Relaxed structures: CdHgSe2

The amount of Bi in CdHgSe2 was varied, by putting it in place of one Se atom in cells of 32, 16 and 8 atoms. In each cell the atoms and the lattice relaxed.

CdHgSe2 (P-4m2), relaxed in WC (GPAW):
{"group": "P-4m2", "cell": {"a": 4.329, "c": 6.104}, "sites": [["Cd", "1c", 0.5, 0.5, 0.5], ["Hg", "1a", 0, 0, 0], ["Se", "2g", 0, 0.5, 0.2542]]}

CdHgSe2 (P-4m2), relaxed in r2SCAN+rVV10 (VASP):
{"group": "P-4m2", "cell": {"a": 4.348, "c": 6.115}, "sites": [["Cd", "1c", 0.5, 0.5, 0.5], ["Hg", "1a", 0, 0, 0], ["Se", "2g", 0, 0.5, 0.2531]]}

Bi substituting for Se in CdHgSe2 (P-4m2), 6.25% Bi, spin-polarized, relaxed in PBEsol (VASP):
{"group": "Fmm2", "cell": {"a": 17.356, "b": 17.422, "c": 12.309}, "sites": [["Bi", "4a", 0, 0, 0.0194], ["Cd", "8c", 0, 0.1241, 0.6239], ["Cd", "8c", 0, 0.1399, 0.1365], ["Cd", "16e", 0.2492, 0.123, 0.1219], ["Hg", "8d", 0.1206, 0, 0.8718], ["Hg", "8d", 0.124, 0, 0.3738], ["Hg", "16e", 0.1276, 0.2467, 0.8749], ["Se", "4a", 0, 0, 0.5004], ["Se", "8b", 0.25, 0.25, 0.0035], ["Se", "8c", 0, 0.2466, 0.4968], ["Se", "8d", 0.25, 0, 0.497], ["Se", "16e", 0.1259, 0.1252, 0.7448], ["Se", "16e", 0.1273, 0.1268, 0.2518]]}

Bi substituting for Se in CdHgSe2 (P-4m2), 12.5% Bi, relaxed in PBEsol (VASP):
16
Lattice="4.3903 4.3488 -6.1762 4.3903 -4.3488 6.1762 4.3903 -4.3488 -6.1762" pbc="T T T"
Se 6.555 -0.034 -7.743
Hg 4.39 -4.242 -6.156
Hg 4.39 -0.107 -6.156
Se 8.781 -2.174 -4.749
Se 4.39 2.174 -4.693
Bi 4.39 -2.174 -4.322
Cd 6.54 2.174 -3.156
Cd 6.863 -2.174 -2.978
Cd 10.698 -2.174 -2.978
Se 6.616 -4.383 -1.567
Se 2.165 0.034 -1.567
Se 6.616 0.034 -1.567
Hg 4.39 -4.273 -0.087
Hg 4.39 -0.075 -0.087
Se 4.39 -2.174 1.552
Cd 6.631 -2.174 3.02

Bi substituting for Se in CdHgSe2 (P-4m2), 25% Bi, relaxed in PBEsol (VASP):
8
Lattice="-4.3891 4.2681 0 -4.3891 -4.2681 0 -4.3891 0 6.5029" pbc="T T T"
Se -4.389 2.134 1.582
Bi -4.389 -2.134 1.764
Cd -6.784 -2.134 3.305
Cd -6.383 2.134 3.305
Se -10.973 0 4.855
Se -6.584 0 4.855
Hg -8.778 -0.026 6.424
Hg -4.389 0.026 6.424

Bi substituting for Se in CdHgSe2 (P-4m2), 25% Bi, relaxed in WC (GPAW):
8
Lattice="-4.3834 4.2588 0 -4.3834 -4.2588 0 -4.3834 0 6.5099" pbc="T T T"
Se -4.383 2.129 1.596
Bi -4.383 -2.129 1.772
Cd -6.772 -2.129 3.308
Cd -6.378 2.129 3.308
Se -10.958 0 4.854
Se -6.575 0 4.854
Hg -8.767 -0.024 6.429
Hg -4.383 0.024 6.429

Bi substituting for Se in CdHgSe2 (P-4m2), 25% Bi, relaxed in r2SCAN+rVV10 (VASP):
8
Lattice="-4.4023 4.2474 0 -4.4023 -4.2474 0 -4.4023 0 6.5783" pbc="T T T"
Se -4.402 2.124 1.586
Bi -4.402 -2.124 1.821
Cd -6.828 -2.124 3.338
Cd -6.379 2.124 3.338
Se -11.006 0 4.91
Se -6.603 0 4.91
Hg -8.805 -4.177 6.495
Hg -8.805 -0.071 6.495
